Relaxed structures: VSi2

A uniaxial stress strained VSi2 along [11-20]. Positive strain is tensile. The atoms and the rest of the lattice relaxed, so that the only stress is the imposed one.

VSi2 (P6422), -0.8% uniaxial strain along [11-20], relaxed in r2SCAN (VASP):
{"group": "C222", "cell": {"a": 4.498, "b": 7.861, "c": 6.329}, "sites": [["Si", "4g", 0, 0.1623, 0], ["Si", "8l", 0.2441, 0.0814, 0.3335], ["V", "2b", 0, 0.5, 0], ["V", "4k", 0.25, 0.25, 0.6665]]}

VSi2 (P6422), -0.8% uniaxial strain along [11-20], relaxed in PBEsol (GPAW):
{"group": "C222", "cell": {"a": 4.5, "b": 7.867, "c": 6.341}, "sites": [["Si", "4g", 0, 0.1629, 0], ["Si", "8l", 0.2449, 0.0817, 0.3335], ["V", "2b", 0, 0.5, 0], ["V", "4k", 0.25, 0.25, 0.6665]]}

VSi2 (P6422), -0.8% uniaxial strain along [11-20], relaxed in PBE (SIESTA):
{"group": "C222", "cell": {"a": 4.537, "b": 7.929, "c": 6.398}, "sites": [["Si", "4g", 0, 0.1627, 0], ["Si", "8l", 0.2446, 0.0816, 0.3335], ["V", "2b", 0, 0.5, 0], ["V", "4k", 0.25, 0.25, 0.6664]]}

VSi2 (P6422), -1.6% uniaxial strain along [11-20], relaxed in r2SCAN (VASP):
{"group": "C222", "cell": {"a": 4.461, "b": 7.869, "c": 6.337}, "sites": [["Si", "4g", 0, 0.1621, 0], ["Si", "8l", 0.2444, 0.0816, 0.3337], ["V", "2b", 0, 0.5, 0], ["V", "4k", 0.25, 0.25, 0.6663]]}

VSi2 (P6422), -1.6% uniaxial strain along [11-20], relaxed in PBEsol (GPAW):
{"group": "C222", "cell": {"a": 4.464, "b": 7.876, "c": 6.349}, "sites": [["Si", "4g", 0, 0.1627, 0], ["Si", "8l", 0.2452, 0.0819, 0.3337], ["V", "2b", 0, 0.5, 0], ["V", "4k", 0.25, 0.25, 0.6663]]}

VSi2 (P6422), -1.6% uniaxial strain along [11-20], relaxed in PBE (SIESTA):
{"group": "C222", "cell": {"a": 4.5, "b": 7.939, "c": 6.405}, "sites": [["Si", "4g", 0, 0.1625, 0], ["Si", "8l", 0.2448, 0.0817, 0.3337], ["V", "2b", 0, 0.5, 0], ["V", "4k", 0.25, 0.25, 0.6662]]}

VSi2 (P6422), -2.4% uniaxial strain along [11-20], relaxed in r2SCAN (VASP):
{"group": "C222", "cell": {"a": 4.425, "b": 7.879, "c": 6.344}, "sites": [["Si", "4g", 0, 0.1619, 0], ["Si", "8l", 0.2447, 0.0817, 0.334], ["V", "2b", 0, 0.5, 0], ["V", "4k", 0.25, 0.25, 0.6662]]}

VSi2 (P6422), -2.4% uniaxial strain along [11-20], relaxed in PBEsol (GPAW):
{"group": "C222", "cell": {"a": 4.428, "b": 7.887, "c": 6.356}, "sites": [["Si", "4g", 0, 0.1625, 0], ["Si", "8l", 0.2454, 0.082, 0.3339], ["V", "2b", 0, 0.5, 0], ["V", "4k", 0.25, 0.25, 0.6661]]}

VSi2 (P6422), -2.4% uniaxial strain along [11-20], relaxed in PBE (SIESTA):
{"group": "C222", "cell": {"a": 4.464, "b": 7.949, "c": 6.412}, "sites": [["Si", "4g", 0, 0.1624, 0], ["Si", "8l", 0.245, 0.0818, 0.3338], ["V", "2b", 0, 0.5, 0], ["V", "4k", 0.25, 0.25, 0.6659]]}

VSi2 (P6422), -2.4% uniaxial strain along [11-20], other dimensions held, relaxed in r2SCAN (VASP):
{"group": "C222", "cell": {"a": 4.425, "b": 7.853, "c": 6.322}, "sites": [["Si", "4g", 0, 0.1621, 0], ["Si", "8l", 0.2447, 0.0817, 0.3339], ["V", "2b", 0, 0.5, 0], ["V", "4k", 0.25, 0.25, 0.6662]]}

VSi2 (P6422), -2.4% uniaxial strain along [11-20], other dimensions held, relaxed in PBEsol (GPAW):
{"group": "C222", "cell": {"a": 4.428, "b": 7.858, "c": 6.334}, "sites": [["Si", "4g", 0, 0.1626, 0], ["Si", "8l", 0.2454, 0.082, 0.3338], ["V", "2b", 0, 0.5, 0], ["V", "4k", 0.25, 0.25, 0.6662]]}

VSi2 (P6422), -2.4% uniaxial strain along [11-20], other dimensions held, relaxed in PBE (SIESTA):
{"group": "C222", "cell": {"a": 4.464, "b": 7.921, "c": 6.391}, "sites": [["Si", "4g", 0, 0.1624, 0], ["Si", "8l", 0.245, 0.0818, 0.3338], ["V", "2b", 0, 0.5, 0], ["V", "4k", 0.25, 0.25, 0.6661]]}
